Orthorhombic Ag2AsPSe2 from first principles

Ag2AsPSe2 was built from AgPSe (Pnma) by making a 2 + 2 superlattice of P and As (100) planes (on the ordered crystal's own axes).

r2SCAN: meta-GGA DFT (VASP), gave the structure
HSE06: hybrid DFT (VASP), at the r2SCAN geometry
PBEsol: plane-wave DFT (VASP), relaxed for itself
PET-MAD-S 1.6: machine-learned potential, relaxed for itself

Computing times, on virtual CPUs of a shared Intel Xeon server
Method | k-points | One run
r2SCAN (VASP) | 8×5×1 | not given
r2SCAN (GPAW) | 8×5×1 | 5.6 min on 8 CPUs
PBEsol (VASP) | 8×5×1 | not given
TASK (VASP) | 8×5×1 | not given
HSE06 (VASP) | 8×6×1 | not given
PET-MAD-S 1.6 | n/a | under 1 s on 1 CPU
One run is the wall time to compute the 24-atom cell from scratch, at fixed geometry with those k-points, plus any analysis of its bands, orbitals and charges, which differs between methods. HSE06 (VASP) takes its exact exchange from every second k-point along each axis.

The formation energy's elemental references include orthorhombic P. HSE06 tends to make a metal's bands too wide and its moments too large, so a GGA is often nearer to measurement. The density of states is a broadened average over interpolated bands, and can be 20% or more from the value at the Fermi level itself. A review of the runs doubts the density of states, as the average over energy may be far from the value at the Fermi level itself, and can even change the other way.

data_Ag2AsPSe2
_symmetry_space_group_name_H-M 'Pmn21'
_symmetry_Int_Tables_number 31
_cell_length_a 3.81
_cell_length_b 24.953
_cell_length_c 6.084
_cell_angle_alpha 90
_cell_angle_beta 90
_cell_angle_gamma 90
loop_
_atom_site_label
_atom_site_fract_x
_atom_site_fract_y
_atom_site_fract_z
As1 0 0.3672 0.3502
P1 0 0.8753 0.4027
P2 0 0.119 0.129
As2 0 0.6238 0.1189
Se1 0 0.1992 0.2974
Se2 0 0.7107 0.2737
Se3 0 0.9554 0.2351
Se4 0 0.4541 0.1939
Ag1 0 0.2895 0.074
Ag2 0 0.8113 0.1059
Ag3 0 0.0532 0.4236
Ag4 0 0.5478 0.3956

Method | Formation energy (eV/atom) | Volume per atom (Å³) | Density of states within 0.4 eV of E_F (states/eV per atom)
r2SCAN | −0.080 | 24.10 | 0.13
HSE06 | n/a | n/a | 0.07
PBEsol | −0.016 | 23.39 | 0.16
PET-MAD-S 1.6 | −0.080 | 24.30 | n/a

It has no band gap in r2SCAN. It has none in HSE06 either.

At 0 K, PET-MAD-S 1.6 finds a vibration that is very soft or unstable.